Relaxed structures: Fe2Ni3

The outermost plane of Fe on both faces of a (100) film of Fe2Ni3 was replaced by Mn, Pd or Pt. The film has 10 atoms in its cell. They relaxed, at the in-plane lattice that an earlier step gave it.

A (100) film of Fe2Ni3, about 7 Å thick ({211} on the underlying cubic axes), spin-polarized, relaxed in PBEsol (VASP):
10
Lattice="6.0697 0 0 0 2.4723 0 0 0 19.3872" pbc="T T F"
Fe 2.935 1.236 6.612
Ni 0.933 0 7.259
Ni 5.015 1.236 7.841
Ni 3.037 0 8.631
Fe 1.013 1.236 9.351
Fe 4.999 0 10.036
Ni 2.975 1.236 10.756
Ni 0.997 0 11.546
Ni 5.079 1.236 12.129
Fe 3.077 0 12.775

A (100) film of Fe2Ni3, about 7 Å thick ({211} on the underlying cubic axes), with Mn for the outermost Fe, spin-polarized, relaxed in PBEsol (VASP):
10
Lattice="6.0697 0 0 0 2.4723 0 0 0 19.1628" pbc="T T F"
Mn 2.922 1.236 6.448
Ni 0.903 0 7.113
Ni 5.027 1.236 7.775
Ni 3.045 0 8.518
Fe 1.012 1.236 9.204
Fe 4.999 0 9.959
Ni 2.966 1.236 10.644
Ni 0.985 0 11.388
Ni 5.109 1.236 12.05
Mn 3.09 0 12.715

A (100) film of Fe2Ni3, about 7 Å thick ({211} on the underlying cubic axes), with Pd for the outermost Fe, spin-polarized, relaxed in PBEsol (VASP):
10
Lattice="6.0697 0 0 0 2.4723 0 0 0 19.1628" pbc="T T F"
Pd 2.984 1.236 6.305
Ni 0.933 0 7.148
Ni 5.054 1.236 7.794
Ni 3.027 0 8.532
Fe 0.999 1.236 9.229
Fe 5.013 0 9.933
Ni 2.985 1.236 10.631
Ni 0.958 0 11.369
Ni 5.079 1.236 12.015
Pd 3.027 0 12.858

A (100) film of Fe2Ni3, about 7 Å thick ({211} on the underlying cubic axes), with Pt for the outermost Fe, spin-polarized, relaxed in PBEsol (VASP):
10
Lattice="6.0697 0 0 0 2.4723 0 0 0 19.1628" pbc="T T F"
Pt 2.991 1.236 6.319
Ni 0.949 0 7.134
Ni 5.067 1.236 7.772
Ni 3.035 0 8.536
Fe 0.991 1.236 9.236
Fe 5.021 0 9.927
Ni 2.976 1.236 10.627
Ni 0.944 0 11.39
Ni 5.063 1.236 12.028
Pt 3.021 0 12.844
